Relaxed structures: BaCoO3

Films of BaCoO3 were cut with (010) or (100) faces. Each has the bulk's composition, and bare surfaces. Indices refer to the conventional cell of the ordered crystal (Cmcm). The in-plane lattice was held at the bulk's, and all atoms relaxed.

BaCoO3 (Cmcm), spin-polarized, relaxed in PBEsol (doubtful):
{"group": "Cmcm", "cell": {"a": 5.698, "b": 9.551, "c": 5.278}, "sites": [["Ba", "4c", 0, 0.1812, 0.75], ["Co", "4c", 0, 0.4675, 0.25], ["O", "4c", 0, 0.2825, 0.25], ["O", "8e", 0.2119, 0.5, 0]]}

BaCoO3 (Cmcm), spin-polarized, relaxed in r2SCAN+rVV10:
{"group": "Cmcm", "cell": {"a": 5.86, "b": 9.588, "c": 5.231}, "sites": [["Ba", "4c", 0, 0.317, 0.75], ["Co", "4c", 0, 0.044, 0.25], ["O", "4c", 0, 0.2304, 0.25], ["O", "8e", 0.2082, 0, 0]]}

The (010) surface of BaCoO3 (Cmcm), 9.6 Å film, spin-polarized, relaxed in r2SCAN:
20
Lattice="5.8818 0 0 0 5.2277 0 0 0 21.9301" pbc="T T F"
O 4.411 3.921 6.343
Ba 1.47 3.921 7.042
Co 4.411 3.921 8.083
O 3.17 0.003 8.546
O 5.652 0.003 8.546
O 3.17 2.61 8.546
O 5.652 2.61 8.546
Co 4.411 1.307 8.923
Ba 1.47 1.307 10.4
O 4.411 1.307 10.727
O 1.47 3.921 11.204
Ba 4.411 3.921 11.53
Co 1.47 3.921 13.007
O 0.229 2.617 13.384
O 2.712 2.617 13.384
O 0.229 5.224 13.384
O 2.712 5.224 13.384
Co 1.47 1.307 13.847
Ba 4.411 1.307 14.888
O 1.47 1.307 15.587

The (010) surface of BaCoO3 (Cmcm), 9.6 Å film, spin-polarized, relaxed in PBEsol (doubtful):
20
Lattice="5.6977 0 0 0 5.2776 0 0 0 21.9301" pbc="T T F"
O 4.273 3.958 6.462
Ba 1.424 3.958 7.149
Co 4.273 3.958 8.187
O 3.057 2.659 8.669
O 5.489 2.659 8.669
O 3.057 5.257 8.669
O 5.489 5.257 8.669
Co 4.273 1.319 8.891
Ba 1.424 1.319 10.494
O 4.273 1.319 10.662
O 1.424 3.958 11.268
Ba 4.273 3.958 11.436
Co 1.424 3.958 13.039
O 0.209 0.02 13.261
O 2.64 0.02 13.261
O 0.209 2.619 13.261
O 2.64 2.619 13.261
Co 1.424 1.319 13.743
Ba 4.273 1.319 14.781
O 1.424 1.319 15.468

The (010) surface of BaCoO3 (Cmcm), 9.6 Å film, spin-polarized, relaxed in r2SCAN+rVV10:
20
Lattice="5.8594 0 0 0 5.2315 0 0 0 21.9301" pbc="T T F"
O 4.395 3.924 6.387
Ba 1.465 3.924 7.087
Co 4.395 3.924 8.125
O 3.155 0.002 8.589
O 5.634 0.002 8.589
O 3.155 2.614 8.589
O 5.634 2.614 8.589
Co 4.395 1.308 8.958
Ba 1.465 1.308 10.433
O 4.395 1.308 10.758
O 1.465 3.924 11.172
Ba 4.395 3.924 11.497
Co 1.465 3.924 12.972
O 0.226 2.618 13.341
O 2.704 2.618 13.341
O 0.226 5.229 13.341
O 2.704 5.229 13.341
Co 1.465 1.308 13.805
Ba 4.395 1.308 14.843
O 1.465 1.308 15.543

The (100) surface of BaCoO3 (Cmcm), 8.5 Å film, spin-polarized, relaxed in r2SCAN:
30
Lattice="5.2277 0 0 0 9.7983 0 0 0 21.1125" pbc="T T F"
O 0 7.349 6.411
O 2.614 7.349 6.411
Co 1.307 6.849 7.552
Co 3.921 7.848 7.552
O 1.307 5.065 7.775
O 3.921 9.633 7.775
Ba 1.307 0.31 7.871
Ba 3.921 4.589 7.871
O 0 7.349 8.8
O 2.614 7.349 8.8
O 0 2.45 9.323
O 2.614 2.45 9.323
O 1.307 0.224 10.556
Co 1.307 2.075 10.556
Co 3.921 2.824 10.556
O 3.921 4.675 10.556
Ba 1.307 5.687 10.556
Ba 3.921 9.011 10.556
O 0 2.45 11.79
O 2.614 2.45 11.79
O 0 7.349 12.312
O 2.614 7.349 12.312
Ba 1.307 0.31 13.241
Ba 3.921 4.589 13.241
O 1.307 5.065 13.337
O 3.921 9.633 13.337
Co 1.307 6.849 13.561
Co 3.921 7.848 13.561
O 0 7.349 14.701
O 2.614 7.349 14.701

The (100) surface of BaCoO3 (Cmcm), 8.5 Å film, spin-polarized, relaxed in PBEsol:
30
Lattice="5.2776 0 0 0 9.5511 0 0 0 21.1125" pbc="T T F"
O 0 7.163 6.438
O 2.639 7.163 6.438
Co 1.319 6.691 7.562
Co 3.958 7.636 7.562
O 1.319 4.95 7.842
O 3.958 9.377 7.842
Ba 1.319 0.337 8.002
Ba 3.958 4.438 8.002
O 0 7.163 8.79
O 2.639 7.163 8.79
O 0 2.388 9.315
O 2.639 2.388 9.315
O 1.319 0.16 10.556
Co 1.319 2.096 10.556
Co 3.958 2.679 10.556
O 3.958 4.616 10.556
Ba 1.319 5.53 10.556
Ba 3.958 8.796 10.556
O 0 2.388 11.797
O 2.639 2.388 11.797
O 0 7.163 12.322
O 2.639 7.163 12.322
Ba 1.319 0.337 13.111
Ba 3.958 4.438 13.111
O 1.319 4.95 13.27
O 3.958 9.377 13.27
Co 1.319 6.691 13.55
Co 3.958 7.636 13.55
O 0 7.163 14.675
O 2.639 7.163 14.675

The (100) surface of BaCoO3 (Cmcm), 8.5 Å film, spin-polarized, relaxed in r2SCAN+rVV10:
30
Lattice="5.2315 0 0 0 9.5877 0 0 0 21.1125" pbc="T T F"
O 0 7.191 6.413
O 2.616 7.191 6.413
Co 1.308 6.692 7.552
Co 3.924 7.689 7.552
O 1.308 4.915 7.77
O 3.924 9.467 7.77
Ba 1.308 0.319 7.869
Ba 3.924 4.475 7.869
O 0 7.191 8.798
O 2.616 7.191 8.798
O 0 2.397 9.323
O 2.616 2.397 9.323
O 1.308 0.187 10.556
Co 1.308 2.032 10.556
Co 3.924 2.761 10.556
O 3.924 4.607 10.556
Ba 1.308 5.543 10.556
Ba 3.924 8.838 10.556
O 0 2.397 11.79
O 2.616 2.397 11.79
O 0 7.191 12.315
O 2.616 7.191 12.315
Ba 1.308 0.319 13.243
Ba 3.924 4.475 13.243
O 1.308 4.915 13.343
O 3.924 9.467 13.343
Co 1.308 6.692 13.56
Co 3.924 7.689 13.56
O 0 7.191 14.7
O 2.616 7.191 14.7
